Relaxed structures: Ti3Sb

One point defect at a time was put into Ti3Sb: Ti vacancy (site 2 of 2); O interstitial. The perfect cell has 36 atoms. Its lattice was held, and the atoms relaxed.

Ti3Sb (I4/mmm), spin-polarized, relaxed in r2SCAN:
{"group": "I4/mmm", "cell": {"a": 4.064, "c": 8.65}, "sites": [["Sb", "2b", 0, 0, 0.5], ["Ti", "2a", 0, 0, 0], ["Ti", "4d", 0, 0.5, 0.25]]}

Ti3Sb (I4/mmm), spin-polarized, relaxed in PBEsol:
{"group": "I4/mmm", "cell": {"a": 4.022, "c": 8.562}, "sites": [["Sb", "2b", 0, 0, 0.5], ["Ti", "2a", 0, 0, 0], ["Ti", "4d", 0, 0.5, 0.25]]}

A neutral Ti vacancy (site 2 of 2) in Ti3Sb (I4/mmm), 36-atom cell, spin-polarized, relaxed in r2SCAN:
{"group": "I-4m2", "cell": {"a": 12.193, "c": 8.65}, "sites": [["Sb", "2c", 0, 0.5, 0.25], ["Sb", "8h", 0.1664, 0.3336, 0.75], ["Sb", "8i", 0, 0.1678, 0.2515], ["Ti", "2b", 0, 0, 0.5], ["Ti", "2d", 0, 0.5, 0.75], ["Ti", "8g", 0.165, 0.165, 0], ["Ti", "8g", 0.1697, 0.1697, 0.5], ["Ti", "8h", 0.1673, 0.3327, 0.25], ["Ti", "8i", 0, 0.1648, 0.7479], ["Ti", "8i", 0, 0.3326, 0.5007], ["Ti", "8i", 0, 0.3336, 0.9996]]}

A neutral Ti vacancy (site 2 of 2) in Ti3Sb (I4/mmm), 36-atom cell, spin-polarized, relaxed in PBEsol:
{"group": "I-4m2", "cell": {"a": 12.065, "c": 8.562}, "sites": [["Sb", "2c", 0, 0.5, 0.25], ["Sb", "8h", 0.1661, 0.3339, 0.75], ["Sb", "8i", 0, 0.1671, 0.2538], ["Ti", "2b", 0, 0, 0.5], ["Ti", "2d", 0, 0.5, 0.75], ["Ti", "8g", 0.1621, 0.1621, 0], ["Ti", "8g", 0.1713, 0.1713, 0.5], ["Ti", "8h", 0.1685, 0.3315, 0.25], ["Ti", "8i", 0, 0.165, 0.747], ["Ti", "8i", 0, 0.3323, 0.5012], ["Ti", "8i", 0, 0.3333, 0.0005]]}

A neutral O interstitial in Ti3Sb (I4/mmm), 36-atom cell, spin-polarized, relaxed in r2SCAN:
{"group": "I4mm", "cell": {"a": 12.193, "c": 8.65}, "sites": [["O", "2a", 0, 0, 0.8656], ["Sb", "2a", 0, 0, 0.1994], ["Sb", "8c", 0.1703, 0.1703, 0.663], ["Sb", "8d", 0, 0.3319, 0.1688], ["Ti", "2a", 0, 0, 0.6357], ["Ti", "4b", 0, 0.5, 0.4185], ["Ti", "8c", 0.1634, 0.1634, 0.165], ["Ti", "8d", 0, 0.1657, 0.9204], ["Ti", "8d", 0, 0.1728, 0.4245], ["Ti", "8d", 0, 0.3353, 0.6683], ["Ti", "16e", 0.1644, 0.331, 0.9174]]}

A neutral O interstitial in Ti3Sb (I4/mmm), 36-atom cell, spin-polarized, relaxed in PBEsol:
{"group": "I4mm", "cell": {"a": 12.065, "c": 8.562}, "sites": [["O", "2a", 0, 0, 0.5347], ["Sb", "2a", 0, 0, 0.8678], ["Sb", "8c", 0.1702, 0.1702, 0.329], ["Sb", "8d", 0, 0.3326, 0.836], ["Ti", "2a", 0, 0, 0.3032], ["Ti", "4b", 0, 0.5, 0.0856], ["Ti", "8c", 0.1632, 0.1632, 0.8316], ["Ti", "8d", 0, 0.1657, 0.5864], ["Ti", "8d", 0, 0.1744, 0.0913], ["Ti", "8d", 0, 0.3335, 0.3346], ["Ti", "16e", 0.1634, 0.3304, 0.5838]]}
